Relaxed structures: KCr4O8

One point defect at a time was put into KCr4O8: O vacancy (site 1 of 2); Cr vacancy; N interstitial. The perfect cell has 26 atoms. Its lattice was held, and the atoms relaxed.

A neutral O vacancy (site 1 of 2) in KCr4O8 (I4/m), 26-atom cell, spin-polarized, relaxed in r2SCAN:
25
Lattice="0 0 5.874 -4.8724 -4.8724 -1.4685 4.8724 -4.8724 -1.4685" pbc="T T T"
O -1.49 -7.802 -1.472
Cr 1.576 -6.567 -1.469
O -1.628 -5.27 -1.481
Cr -1.445 -6.458 0
O 0.422 -6.382 -0.035
O 2.898 -6.365 -0.037
O -2.929 -3.469 0.004
O -0.387 -3.312 -0.012
Cr 1.465 -3.174 0.084
O -1.485 -7.799 1.471
Cr 1.639 -6.315 1.472
O -1.57 -5.275 1.484
K 4.769 -4.851 1.466
O 1.608 -4.428 1.473
Cr -1.598 -3.421 1.483
O 1.48 -1.908 1.472
Cr -1.472 -6.485 2.936
O -2.911 -3.354 2.936
O -0.385 -3.29 2.948
Cr 1.476 -3.172 2.857
O 0.412 -6.406 2.972
O 2.891 -6.362 2.976
K -4.824 -4.878 4.383
Cr -1.592 -3.423 4.395
O 1.495 -2.039 4.407

A neutral O vacancy (site 1 of 2) in KCr4O8 (I4/m), 26-atom cell, spin-polarized, relaxed in PBEsol:
25
Lattice="0 0 5.8461 -4.8453 -4.8453 -1.4615 4.8453 -4.8453 -1.4615" pbc="T T T"
O -1.476 -7.759 -1.465
Cr 1.585 -6.462 -1.461
O -1.619 -5.246 -1.469
Cr -1.449 -6.433 0
O 0.41 -6.368 -0.021
O 2.89 -6.317 -0.026
O -2.913 -3.422 0.005
O -0.392 -3.292 -0.012
Cr 1.458 -3.191 0.043
O -1.478 -7.759 1.465
Cr 1.612 -6.284 1.463
O -1.567 -5.25 1.471
K 4.759 -4.821 1.458
O 1.591 -4.423 1.464
Cr -1.589 -3.393 1.471
O 1.481 -1.905 1.465
Cr -1.458 -6.45 2.923
O 0.407 -6.379 2.943
O 2.885 -6.31 2.95
O -2.895 -3.339 2.92
O -0.391 -3.284 2.937
Cr 1.464 -3.189 2.882
K -4.787 -4.852 4.37
Cr -1.588 -3.386 4.377
O 1.484 -2.011 4.385

A neutral Cr vacancy in KCr4O8 (I4/m), 26-atom cell, spin-polarized, relaxed in r2SCAN:
25
Lattice="0 0 5.874 -4.8724 -4.8724 -1.4685 4.8724 -4.8724 -1.4685" pbc="T T T"
O -1.505 -7.782 -1.47
Cr 1.7 -6.464 -1.511
O -1.668 -5.366 -1.469
Cr -1.442 -6.429 -0.065
O 0.396 -6.395 0.008
O 2.947 -6.378 0.013
Cr 1.342 -3.322 -0.007
O -0.287 -3.25 0.131
O -2.987 -3.313 0.178
O 1.654 -4.473 1.408
O -1.549 -7.785 1.454
Cr 1.659 -6.435 1.51
O -1.605 -5.274 1.47
K 4.676 -4.869 1.483
O 1.543 -1.977 1.457
Cr -1.652 -3.403 1.557
O -0.274 -3.317 2.721
O -3.017 -3.322 2.792
O 0.394 -6.524 2.942
O 2.797 -6.191 2.945
Cr 1.444 -3.26 2.936
Cr -1.461 -6.497 2.967
K -4.577 -4.795 4.424
O 1.571 -4.463 4.435
O 1.497 -2.011 4.406

A neutral Cr vacancy in KCr4O8 (I4/m), 26-atom cell, spin-polarized, relaxed in PBEsol:
25
Lattice="0 0 5.8461 -4.8453 -4.8453 -1.4615 4.8453 -4.8453 -1.4615" pbc="T T T"
O -1.496 -7.744 -1.463
Cr 1.694 -6.428 -1.511
O -1.66 -5.352 -1.472
Cr -1.428 -6.394 -0.057
O 0.391 -6.36 0.008
O 2.922 -6.327 0.008
Cr 1.331 -3.302 0
O -0.312 -3.238 0.148
O -2.973 -3.297 0.175
O 1.639 -4.452 1.41
O -1.53 -7.739 1.45
Cr 1.653 -6.401 1.503
O -1.599 -5.245 1.462
K 4.634 -4.833 1.476
Cr -1.631 -3.38 1.545
O 1.537 -1.968 1.454
O -0.288 -3.29 2.7
O -2.997 -3.31 2.772
O 0.397 -6.487 2.924
O 2.785 -6.15 2.93
Cr 1.43 -3.244 2.925
Cr -1.454 -6.463 2.952
K -4.497 -4.765 4.402
O 1.555 -4.44 4.412
O 1.485 -1.999 4.384

A neutral N interstitial in KCr4O8 (I4/m), 26-atom cell, spin-polarized, relaxed in r2SCAN:
27
Lattice="0 0 5.874 -4.8724 -4.8724 -1.4685 4.8724 -4.8724 -1.4685" pbc="T T T"
O -1.684 -5.209 -1.551
O -1.537 -7.713 -1.454
Cr 1.579 -6.313 -1.489
Cr -1.518 -6.386 -0.044
O 0.338 -6.408 -0.02
O 2.866 -6.341 -0.015
O -2.953 -3.334 -0.019
O -0.427 -3.263 -0.038
Cr 1.482 -3.267 -0.028
K 0.075 -0.471 0.087
N -1.616 -7.753 1.283
O -1.617 -5.221 1.447
O 1.531 -4.461 1.435
Cr -1.65 -3.361 1.446
Cr 1.573 -6.318 1.453
K -4.78 -4.839 1.48
O 1.473 -1.973 1.466
O -0.71 -8.207 2.059
Cr -1.468 -6.486 2.928
O 2.878 -6.343 2.918
O -2.929 -3.322 2.909
Cr 1.378 -3.278 2.908
O -0.465 -3.246 2.92
O 0.405 -6.297 2.959
O 1.575 -4.447 4.384
Cr -1.65 -3.357 4.381
O 1.484 -1.979 4.377

A neutral N interstitial in KCr4O8 (I4/m), 26-atom cell, spin-polarized, relaxed in PBEsol:
27
Lattice="0 0 5.8461 -4.8453 -4.8453 -1.4615 4.8453 -4.8453 -1.4615" pbc="T T T"
O -1.672 -5.197 -1.567
Cr 1.579 -6.27 -1.477
O -1.524 -7.683 -1.442
Cr -1.504 -6.346 -0.05
O 0.348 -6.373 -0.019
O 2.861 -6.302 -0.012
O -2.94 -3.32 -0.021
O -0.43 -3.255 -0.039
Cr 1.469 -3.247 -0.025
K 0.058 -0.485 0.077
N -1.62 -7.689 1.29
O -1.602 -5.202 1.44
O 1.521 -4.429 1.427
Cr -1.641 -3.347 1.438
Cr 1.567 -6.279 1.451
K -4.755 -4.777 1.472
O 1.458 -1.952 1.461
O -0.707 -8.147 2.078
Cr -1.442 -6.494 2.894
O 0.416 -6.253 2.946
O 2.868 -6.303 2.904
O -2.922 -3.307 2.89
O -0.477 -3.234 2.908
Cr 1.369 -3.25 2.896
O 1.572 -4.414 4.366
Cr -1.649 -3.352 4.353
O 1.469 -1.963 4.361
